Hg4P (R-3m)

This crystal was derived from Hg4As (R-3m; itself made from Tl4Bi by substitution) by replacing As by P.

PBEsol: plane-wave DFT (VASP), gave the structure
PET-OMat-S: machine-learned potential, relaxed for itself

Computing times, on virtual CPUs of a shared server
Method | k-points | One run
PBEsol (VASP) | 14×14×14 | 2.6 min on 2 CPUs
PET-OMat-S | n/a | under 1 s on 1 CPU
One run is the wall time to compute the 5-atom cell from scratch, at fixed geometry with those k-points, plus any analysis of its bands, orbitals and charges, which differs between methods.

A machine-learned potential finds that this structure, once disturbed, distorts and gains at least 314 meV per atom. The density of states is a broadened average over interpolated bands, and can be 20% or more from the value at the Fermi level itself. The formation energy's elemental references include orthorhombic P.

The crystal is trigonal, R-3m (No. 166, hexagonal axes), with a = 3.016 Å, c = 41.001 Å. Its sites are P 3a (0, 0, 0); Hg 6c (0, 0, 0.3948), 6c (0, 0, 0.2020).

At 0 K, PET-OMat-S finds it unstable, with imaginary vibration at the zone centre (down to 72i cm⁻¹). In PBEsol it is unstable against its elements.

Method | Formation energy (eV/atom) | Volume per atom (Å³) | Density of states at E_F (states/eV per atom)
PBEsol | 0.285 | 21.53 | 0.45
PET-OMat-S | 0.346 | 24.49 | n/a

It has no band gap in PBEsol, and the states at the Fermi level are mainly Hg s and P p.